Relaxed structures: MgCd3Zn2S6

Films of MgCd3Zn2S6 with (10-10) faces were cut to different thicknesses. Each has the bulk's composition, and bare surfaces. Indices refer to the conventional cell of the ordered crystal (P31m). On the hexagonal axes of the simpler crystal in which Mg and Zn aren't told apart, (10-10) is of the type {11-20}. The in-plane lattice was held at the bulk's, and all atoms relaxed.

MgCd3Zn2S6 (P31m), relaxed in PBEsol:
{"group": "P31m", "cell": {"a": 6.899, "c": 6.534}, "sites": [["Cd", "3c", 0, 0.3381, 0.0055], ["Mg", "1a", 0, 0, 0.4982], ["S", "1a", 0, 0, 0.8716], ["S", "2b", "1/3", "2/3", 0.8539], ["S", "3c", 0, 0.3471, 0.3903], ["Zn", "2b", "1/3", "2/3", 0.4986]]}

MgCd3Zn2S6 (P31m), relaxed in r2SCAN:
{"group": "P31m", "cell": {"a": 6.944, "c": 6.59}, "sites": [["Cd", "3c", 0, 0.3378, 0.0056], ["Mg", "1a", 0, 0, 0.4993], ["S", "1a", 0, 0, 0.8694], ["S", "2b", "1/3", "2/3", 0.8532], ["S", "3c", 0, 0.3454, 0.3907], ["Zn", "2b", "1/3", "2/3", 0.499]]}

MgCd3Zn2S6 (P31m), relaxed in r2SCAN+D4:
{"group": "P31m", "cell": {"a": 6.915, "c": 6.57}, "sites": [["Cd", "3c", 0, 0.3378, 0.006], ["Mg", "1a", 0, 0, 0.499], ["S", "1a", 0, 0, 0.8689], ["S", "2b", "1/3", "2/3", 0.853], ["S", "3c", 0, 0.3453, 0.3908], ["Zn", "2b", "1/3", "2/3", 0.4989]]}

The (10-10) surface of MgCd3Zn2S6 (P31m), 6.0 Å film, relaxed in HSE06:
12
Lattice="6.973 0 0 0 6.5932 0 0 0 17.1484" pbc="T T F"
S 0.156 1.016 6.387
S 4.581 4.049 6.5
Cd 5.026 6.43 6.807
Zn 6.58 3.12 6.986
Cd 1.139 0.157 8.574
S 3.561 0.919 8.574
Mg 3.43 3.396 8.574
S 1.023 4.128 8.574
Zn 6.58 3.12 10.162
Cd 5.026 6.43 10.341
S 4.581 4.049 10.648
S 0.156 1.016 10.761

The (10-10) surface of MgCd3Zn2S6 (P31m), 6.0 Å film, relaxed in PBEsol:
12
Lattice="6.8993 0 0 0 6.5342 0 0 0 17.1484" pbc="T T F"
S 0.172 1.02 6.39
S 4.526 4.009 6.486
Cd 5.006 6.358 6.856
Zn 6.488 3.084 7.026
Cd 1.108 0.161 8.574
S 3.516 0.905 8.574
Mg 3.395 3.38 8.574
S 0.994 4.105 8.574
Zn 6.488 3.084 10.122
Cd 5.006 6.358 10.292
S 4.526 4.009 10.663
S 0.172 1.02 10.758

The (10-10) surface of MgCd3Zn2S6 (P31m), 6.0 Å film, relaxed in r2SCAN:
12
Lattice="6.9439 0 0 0 6.5903 0 0 0 17.1484" pbc="T T F"
S 0.166 1.034 6.382
S 4.561 4.041 6.5
Cd 5.024 6.419 6.823
Zn 6.539 3.112 7.009
Cd 1.125 0.159 8.574
S 3.546 0.92 8.574
Mg 3.407 3.393 8.574
S 1.006 4.13 8.574
Zn 6.539 3.112 10.14
Cd 5.024 6.419 10.326
S 4.561 4.041 10.648
S 0.166 1.034 10.766

The (10-10) surface of MgCd3Zn2S6 (P31m), 6.0 Å film, relaxed in r2SCAN+D4:
12
Lattice="6.9152 0 0 0 6.5695 0 0 0 17.1484" pbc="T T F"
S 0.178 1.03 6.378
S 4.531 4.025 6.497
Cd 5.006 6.398 6.819
Zn 6.509 3.101 7.006
Cd 1.123 0.162 8.574
S 3.539 0.919 8.574
Mg 3.389 3.386 8.574
S 0.995 4.12 8.574
Zn 6.509 3.101 10.142
Cd 5.006 6.398 10.329
S 4.531 4.025 10.651
S 0.178 1.03 10.77

The (10-10) surface of MgCd3Zn2S6 (P31m), 12.0 Å film, relaxed in HSE06:
24
Lattice="6.973 0 0 0 6.5932 0 0 0 23.1237" pbc="T T F"
S 0.13 1 6.274
S 4.629 4.014 6.535
Cd 5.043 6.399 6.827
Zn 6.609 3.059 7.061
Cd 1.147 0.05 8.365
S 3.52 0.887 8.508
Mg 3.447 3.344 8.548
S 1.062 4.078 8.602
S 0.008 0.977 10.474
Cd 4.639 0.028 10.623
Zn 6.946 3.338 10.602
S 4.66 4.064 10.62
Cd 1.152 0.028 12.5
Zn 3.459 3.338 12.522
S 1.173 4.064 12.504
S 3.495 0.977 12.65
S 4.548 4.078 14.521
S 0.033 0.887 14.616
Mg 6.934 3.344 14.575
Cd 4.634 0.05 14.758
Zn 3.122 3.059 16.062
Cd 1.556 6.399 16.296
S 1.142 4.014 16.589
S 3.616 1 16.85

The (10-10) surface of MgCd3Zn2S6 (P31m), 12.0 Å film, relaxed in PBEsol:
24
Lattice="6.8993 0 0 0 6.5342 0 0 0 23.1237" pbc="T T F"
S 0.142 0.999 6.305
S 4.576 3.969 6.554
Cd 5.024 6.323 6.916
Zn 6.522 3.018 7.123
Cd 1.121 0.049 8.395
S 3.477 0.869 8.544
Mg 3.412 3.324 8.584
S 1.03 4.047 8.633
S 0.007 0.985 10.481
Cd 4.59 0.028 10.642
Zn 6.871 3.315 10.608
S 4.623 4.033 10.649
Cd 1.141 0.028 12.481
Zn 3.421 3.315 12.515
S 1.173 4.033 12.474
S 3.457 0.985 12.643
Mg 6.862 3.324 14.539
S 4.48 4.047 14.49
S 0.028 0.869 14.579
Cd 4.57 0.049 14.729
Zn 3.072 3.018 16.001
Cd 1.574 6.323 16.208
S 1.127 3.969 16.569
S 3.592 0.999 16.819

The (10-10) surface of MgCd3Zn2S6 (P31m), 12.0 Å film, relaxed in r2SCAN:
24
Lattice="6.9439 0 0 0 6.5903 0 0 0 23.1237" pbc="T T F"
S 0.139 1.019 6.273
S 4.614 4.009 6.553
Cd 5.044 6.392 6.861
Zn 6.574 3.05 7.09
Cd 1.135 0.046 8.367
S 3.503 0.887 8.524
Mg 3.43 3.341 8.566
S 1.046 4.076 8.615
S 0.005 0.991 10.47
Cd 4.617 0.021 10.637
Zn 6.913 3.335 10.603
S 4.643 4.057 10.636
Cd 1.145 0.021 12.487
Zn 3.441 3.335 12.521
S 1.171 4.057 12.488
S 3.477 0.991 12.653
S 4.518 4.076 14.508
S 0.031 0.887 14.6
Mg 6.902 3.341 14.558
Cd 4.607 0.046 14.757
Zn 3.102 3.05 16.033
Cd 1.572 6.392 16.263
S 1.142 4.009 16.571
S 3.611 1.019 16.85

The (10-10) surface of MgCd3Zn2S6 (P31m), 12.0 Å film, relaxed in r2SCAN+D4:
24
Lattice="6.9152 0 0 0 6.5695 0 0 0 23.1237" pbc="T T F"
S 0.149 1.015 6.278
S 4.586 3.994 6.56
Cd 5.025 6.373 6.871
Zn 6.546 3.04 7.099
Cd 1.132 0.046 8.375
S 3.493 0.886 8.536
Mg 3.413 3.333 8.574
S 1.038 4.064 8.626
S 0.008 0.989 10.471
Cd 4.6 0.018 10.644
Zn 6.881 3.325 10.607
S 4.621 4.044 10.638
Cd 1.142 0.018 12.48
Zn 3.424 3.325 12.517
S 1.163 4.044 12.486
S 3.465 0.989 12.653
Mg 6.87 3.333 14.55
S 4.496 4.064 14.497
S 0.036 0.886 14.587
Cd 4.59 0.046 14.749
Zn 3.088 3.04 16.024
Cd 1.567 6.373 16.252
S 1.129 3.994 16.564
S 3.606 1.015 16.846

The (10-10) surface of MgCd3Zn2S6 (P31m), 17.9 Å film, relaxed in HSE06:
36
Lattice="6.973 0 0 0 6.5932 0 0 0 29.099" pbc="T T F"
S 0.152 0.998 6.236
S 4.647 4.003 6.526
Cd 5.065 6.393 6.769
Zn 6.628 3.048 7.046
Cd 1.159 0.037 8.331
S 3.529 0.881 8.436
Mg 3.463 3.336 8.542
S 1.075 4.068 8.596
S 0.014 0.964 10.435
Cd 4.65 0.007 10.534
Zn 6.95 3.321 10.591
S 4.666 4.049 10.626
Cd 1.137 0.004 12.477
S 3.464 0.97 12.525
S 1.178 4.047 12.504
Zn 3.462 3.324 12.55
S 6.955 0.87 14.549
Mg 6.939 3.314 14.549
S 4.551 4.043 14.549
Cd 4.593 6.587 14.549
Zn 3.462 3.324 16.549
Cd 1.137 0.004 16.622
S 3.464 0.97 16.574
S 1.178 4.047 16.595
Zn 6.95 3.321 18.508
S 4.666 4.049 18.473
Cd 4.65 0.007 18.565
S 0.014 0.964 18.664
S 1.075 4.068 20.503
Mg 3.463 3.336 20.557
S 3.529 0.881 20.663
Cd 1.159 0.037 20.768
Zn 6.628 3.048 22.052
Cd 5.065 6.393 22.33
S 4.647 4.003 22.573
S 0.152 0.998 22.863

The (10-10) surface of MgCd3Zn2S6 (P31m), 17.9 Å film, relaxed in PBEsol:
36
Lattice="6.8993 0 0 0 6.5342 0 0 0 29.099" pbc="T T F"
S 0.167 0.995 6.3
S 4.595 3.955 6.578
Cd 5.049 6.313 6.887
Zn 6.543 3.005 7.141
Cd 1.132 0.034 8.393
S 3.487 0.862 8.498
Mg 3.429 3.315 8.611
S 1.043 4.035 8.66
S 0.014 0.97 10.475
Cd 4.602 0.007 10.58
Zn 6.875 3.297 10.631
S 4.628 4.018 10.688
Cd 1.126 0 12.491
S 3.425 0.977 12.546
S 1.176 4.013 12.508
Zn 3.423 3.301 12.572
S 6.882 0.851 14.549
Mg 6.862 3.293 14.549
S 4.479 4.01 14.549
Cd 4.537 6.526 14.549
Zn 3.423 3.301 16.527
Cd 1.126 0 16.608
S 3.425 0.977 16.553
S 1.176 4.013 16.591
S 4.628 4.018 18.411
Cd 4.602 0.007 18.519
Zn 6.875 3.297 18.468
S 0.014 0.97 18.624
S 1.043 4.035 20.439
Mg 3.429 3.315 20.488
S 3.487 0.862 20.601
Cd 1.132 0.034 20.706
Zn 6.543 3.005 21.958
Cd 5.049 6.313 22.212
S 4.595 3.955 22.521
S 0.167 0.995 22.799

The (10-10) surface of MgCd3Zn2S6 (P31m), 17.9 Å film, relaxed in r2SCAN:
36
Lattice="6.9439 0 0 0 6.5903 0 0 0 29.099" pbc="T T F"
S 0.165 1.02 6.249
S 4.634 4 6.558
Cd 5.069 6.387 6.812
Zn 6.596 3.041 7.09
Cd 1.147 0.035 8.346
S 3.514 0.883 8.458
Mg 3.447 3.335 8.572
S 1.06 4.067 8.624
S 0.013 0.978 10.445
Cd 4.63 0 10.553
Zn 6.918 3.319 10.608
S 4.65 4.044 10.656
S 3.445 0.983 12.532
S 1.175 4.039 12.505
Cd 1.129 6.585 12.477
Zn 3.444 3.321 12.56
S 6.923 0.866 14.549
Mg 6.906 3.308 14.549
S 4.519 4.035 14.549
Cd 4.564 6.575 14.549
Zn 3.444 3.321 16.539
S 3.445 0.983 16.567
S 1.175 4.039 16.594
Cd 1.129 6.585 16.622
S 4.65 4.044 18.443
Cd 4.63 0 18.546
Zn 6.918 3.319 18.491
S 0.013 0.978 18.654
Mg 3.447 3.335 20.527
S 1.06 4.067 20.475
S 3.514 0.883 20.641
Cd 1.147 0.035 20.753
Zn 6.596 3.041 22.009
Cd 5.069 6.387 22.287
S 4.634 4 22.541
S 0.165 1.02 22.85

The (10-10) surface of MgCd3Zn2S6 (P31m), 17.9 Å film, relaxed in r2SCAN+D4:
36
Lattice="6.9152 0 0 0 6.5695 0 0 0 29.099" pbc="T T F"
S 0.176 1.017 6.266
S 4.608 3.986 6.577
Cd 5.051 6.368 6.832
Zn 6.569 3.031 7.111
Cd 1.145 0.035 8.366
S 3.504 0.884 8.48
Mg 3.431 3.328 8.593
S 1.054 4.056 8.648
S 0.015 0.976 10.458
Zn 6.887 3.309 10.624
Cd 4.612 6.567 10.569
S 4.629 4.03 10.67
S 3.431 0.981 12.54
S 1.169 4.025 12.515
Cd 1.123 6.561 12.484
Zn 3.428 3.31 12.568
S 6.894 0.865 14.549
Mg 6.875 3.297 14.549
S 4.499 4.021 14.549
Cd 4.545 6.55 14.549
Zn 3.428 3.31 16.531
S 3.431 0.981 16.559
S 1.169 4.025 16.584
Cd 1.123 6.561 16.614
S 4.629 4.03 18.429
Zn 6.887 3.309 18.475
Cd 4.612 6.567 18.53
S 0.015 0.976 18.641
Mg 3.431 3.328 20.506
S 1.054 4.056 20.451
S 3.504 0.884 20.619
Cd 1.145 0.035 20.733
Zn 6.569 3.031 21.988
Cd 5.051 6.368 22.267
S 4.608 3.986 22.522
S 0.176 1.017 22.833
